Relaxed structures: ZnCdSe2

In ZnCdSe2, every Zn atom was replaced by Mg or Hg. Each began in the structure of ZnCdSe2, and the atoms and the lattice relaxed within its symmetry.

ZnCdSe2 (R3m), relaxed in PBEsol (VASP):
{"group": "R3m", "cell": {"a": 4.133, "c": 40.943}, "sites": [["Cd", "3a", 0, 0, 0.7538], ["Cd", "3a", 0, 0, 0.998], ["Se", "3a", 0, 0, 0.0619], ["Se", "3a", 0, 0, 0.3063], ["Se", "3a", 0, 0, 0.5624], ["Se", "3a", 0, 0, 0.818], ["Zn", "3a", 0, 0, 0.2469], ["Zn", "3a", 0, 0, 0.5027]]}

ZnCdSe2 (R3m), relaxed in optPBE-vdW (VASP):
{"group": "R3m", "cell": {"a": 4.226, "c": 41.846}, "sites": [["Cd", "3a", 0, 0, 0.7537], ["Cd", "3a", 0, 0, 0.998], ["Se", "3a", 0, 0, 0.0619], ["Se", "3a", 0, 0, 0.3065], ["Se", "3a", 0, 0, 0.5624], ["Se", "3a", 0, 0, 0.8178], ["Zn", "3a", 0, 0, 0.247], ["Zn", "3a", 0, 0, 0.5027]]}

ZnCdSe2 (R3m), relaxed in WC (SIESTA):
{"group": "R3m", "cell": {"a": 4.166, "c": 41.219}, "sites": [["Cd", "3a", 0, 0, 0.0019], ["Cd", "3a", 0, 0, 0.2464], ["Se", "3a", 0, 0, 0.1823], ["Se", "3a", 0, 0, 0.4375], ["Se", "3a", 0, 0, 0.6933], ["Se", "3a", 0, 0, 0.9381], ["Zn", "3a", 0, 0, 0.4974], ["Zn", "3a", 0, 0, 0.753]]}

MgCdSe2 (R3m), relaxed in PBEsol (VASP):
{"group": "R3m", "cell": {"a": 4.257, "c": 41.581}, "sites": [["Cd", "3a", 0, 0, 0.0008], ["Cd", "3a", 0, 0, 0.2486], ["Mg", "3a", 0, 0, 0.4994], ["Mg", "3a", 0, 0, 0.7515], ["Se", "3a", 0, 0, 0.1851], ["Se", "3a", 0, 0, 0.4375], ["Se", "3a", 0, 0, 0.6897], ["Se", "3a", 0, 0, 0.9375]]}

MgCdSe2 (R3m), relaxed in optPBE-vdW (VASP):
{"group": "R3m", "cell": {"a": 4.321, "c": 42.335}, "sites": [["Cd", "3a", 0, 0, 0.752], ["Cd", "3a", 0, 0, 0.9989], ["Mg", "3a", 0, 0, 0.2481], ["Mg", "3a", 0, 0, 0.501], ["Se", "3a", 0, 0, 0.0624], ["Se", "3a", 0, 0, 0.3094], ["Se", "3a", 0, 0, 0.5624], ["Se", "3a", 0, 0, 0.8157]]}

CdHgSe2 (R3m), relaxed in PBEsol (VASP):
{"group": "R3m", "cell": {"a": 4.33, "c": 42.324}, "sites": [["Cd", "3a", 0, 0, 0.2504], ["Cd", "3a", 0, 0, 0.9998], ["Hg", "3a", 0, 0, 0.5003], ["Hg", "3a", 0, 0, 0.7497], ["Se", "3a", 0, 0, 0.188], ["Se", "3a", 0, 0, 0.4376], ["Se", "3a", 0, 0, 0.6868], ["Se", "3a", 0, 0, 0.9374]]}

CdHgSe2 (R3m), relaxed in optPBE-vdW (VASP):
{"group": "R3m", "cell": {"a": 4.433, "c": 43.343}, "sites": [["Cd", "3a", 0, 0, 0.2506], ["Cd", "3a", 0, 0, 0.9998], ["Hg", "3a", 0, 0, 0.5004], ["Hg", "3a", 0, 0, 0.7495], ["Se", "3a", 0, 0, 0.1884], ["Se", "3a", 0, 0, 0.4376], ["Se", "3a", 0, 0, 0.6865], ["Se", "3a", 0, 0, 0.9374]]}

CdHgSe2 (R3m), relaxed in WC (SIESTA):
{"group": "R3m", "cell": {"a": 4.36, "c": 42.625}, "sites": [["Cd", "3a", 0, 0, 0.2507], ["Cd", "3a", 0, 0, 0.9997], ["Hg", "3a", 0, 0, 0.5005], ["Hg", "3a", 0, 0, 0.7494], ["Se", "3a", 0, 0, 0.1883], ["Se", "3a", 0, 0, 0.4376], ["Se", "3a", 0, 0, 0.6865], ["Se", "3a", 0, 0, 0.9374]]}
